Trigonal Fe3AsO7 from first principles

This crystal was derived from Fe3PO7 (R3m) by replacing P by As.

Method
PBE: plane-wave DFT (VASP), gave the structure
CHGNet 0.3.0: machine-learned potential, relaxed for itself

Computing times, on virtual CPUs of a shared server
Method | k-points | One run
PBE (VASP) | 7×7×7 | 3.5 min on 6 CPUs
CHGNet 0.3.0 | n/a | under 1 s on 1 CPU
One run is the wall time to compute the 11-atom cell from scratch, at fixed geometry with those k-points, plus any analysis of its bands, orbitals and charges, which differs between methods.

A machine-learned potential finds that this structure, once disturbed, distorts and gains at least 9 meV per atom. The spins were started parallel, and another order may lie lower.

Structure
data_Fe3AsO7
_symmetry_space_group_name_H-M 'R3m'
_symmetry_Int_Tables_number 160
_cell_length_a 8.262
_cell_length_b 8.262
_cell_length_c 7.13
_cell_angle_alpha 90
_cell_angle_beta 90
_cell_angle_gamma 120
loop_
_atom_site_label
_atom_site_fract_x
_atom_site_fract_y
_atom_site_fract_z
O1 0.1148 0.2295 0.0618
O2 0.0786 0.5393 0.1506
O3 0 0 0.7536
As1 0 0 0.9992
Fe1 0.2048 0.4095 0.2573

Fe has 5 O at 1.90 to 2.18 Å; As has 4 O at 1.70 to 1.75 Å.

Stability
At 0 K, CHGNet 0.3.0 finds it unstable, with imaginary vibration at the zone centre (down to 69i cm⁻¹).

Properties
Band gap (eV): PBE gives 0.07
Formation energy (eV/atom): PBE gives −1.121
Spin moment per atom (μB): PBE gives 1.36
Volume per atom (Å³): PBE gives 12.77, CHGNet 0.3.0 gives 12.77
Bulk modulus (GPa): CHGNet 0.3.0 gives 90

The PBE gap is so narrow that the bands may be crossed or inverted.